Computed properties of YPtAu2 (I4/mmm)

The starting structure is a calculated one from the Alexandria database (agm003171410).

How was it computed?
We optimised the atoms and lattice with plane-wave r2SCAN in our DFT code, keeping the symmetry. For comparison we relaxed it with the hybrid HSE06 (our DFT code).

Computing times, on virtual CPUs of a shared AMD EPYC server
Method | k-points | One run
r2SCAN (our DFT code) | 12×12×12 | 64 s on 1 CPU
r2SCAN (VASP) | 12×12×12 | not given
r2SCAN+SOC (our DFT code) | 12×12×12 | 81 s on 2 CPUs
HSE06 (our DFT code) | 10×10×10 | 40 s on 8 CPUs
One run is the wall time to compute the 4-atom cell from scratch, at fixed geometry with those k-points, plus any analysis of its bands, orbitals and charges, which differs between methods.

The plasma energy is the unscreened one, from the bands' slopes on the Fermi surface, which was sampled on a fine grid of its own, and not on the k-mesh. It is not the plasmon's energy, which is shifted by transitions between bands. Among metals that have been measured, Drude fits to optical data mostly come within 10% of such values for simple and noble metals. They are up to about 40% lower for transition metals and their compounds, and lower still for strongly correlated ones. The mean over directions is a root mean square. Spin-orbit coupling can matter with Au and Pt: in tests on metals with 5d elements, it lowered the plasma energy by 5% typically and 17% at most. The product ρλ of resistivity and mean free path follows from the Fermi surface alone, which was sampled on a fine grid of its own, and not on the k-mesh. It assumes one mean free path λ for all electrons, and gives neither ρ nor λ by itself. The smaller it is, the less resistivity a thin film's or wire's surfaces add. As a guide to real films it is rough: among metals that have been measured, fits to resistivity against thickness match it for some, and are larger for most, at times tenfold. The mean over directions is a harmonic one. Spin-orbit coupling can matter with Au and Pt: in tests on W and Pt, it raised ρλ by 10 to 25%. HSE06 tends to make a metal's bands too wide and its moments too large, so a GGA is often nearer to measurement.

Where are the atoms?
data_YPtAu2
_symmetry_space_group_name_H-M 'I4/mmm'
_symmetry_Int_Tables_number 139
_cell_length_a 4.106
_cell_length_b 4.106
_cell_length_c 8.901
_cell_angle_alpha 90
_cell_angle_beta 90
_cell_angle_gamma 90
loop_
_atom_site_label
_atom_site_fract_x
_atom_site_fract_y
_atom_site_fract_z
Y1 0 0 0
Pt1 0 0 0.5
Au1 0 0.5 0.25

What does the calculation predict?
Property | r2SCAN | HSE06
Formation energy (eV/atom) | −0.831 | −0.851
Volume per atom (Å³) | 18.76 | 18.71
Drude plasma energy (mean over directions), in eV | 5.03 | n/a
Resistivity times mean free path, ρλ (mean over directions), in 10⁻¹⁶ Ω m² | 15.2 | n/a

It has no band gap in r2SCAN. It has none in HSE06 either.

What is known of its stability?
At 0 K, the machine-learned potential MACE-MPA-0 finds no imaginary vibration in a supercell of 32 atoms.